Relaxed structures: PbTiS3

In PbTiS3, every S atom was replaced by O, Se or Te. Each began in the structure of PbTiS3, and the atoms and the lattice relaxed within its symmetry.

PbTiS3 (Amm2), unstable to distortion according to a learned potential, relaxed in PBE (VASP):
{"group": "Amm2", "cell": {"a": 4.689, "b": 6.802, "c": 7.42}, "sites": [["Pb", "2a", 0, 0, 0.9369], ["S", "2a", 0, 0, 0.569], ["S", "4e", 0.5, 0.2429, 0.8036], ["Ti", "2b", 0.5, 0, 0.494]]}

PbTiSe3 (Amm2), held on the lattice of PbTiS3, relaxed in PBE (VASP):
{"group": "Amm2", "cell": {"a": 4.688, "b": 6.803, "c": 7.423}, "sites": [["Pb", "2a", 0, 0, 0.9709], ["Se", "2a", 0, 0, 0.5852], ["Se", "4e", 0.5, 0.2398, 0.7821], ["Ti", "2b", 0.5, 0, 0.4868]]}
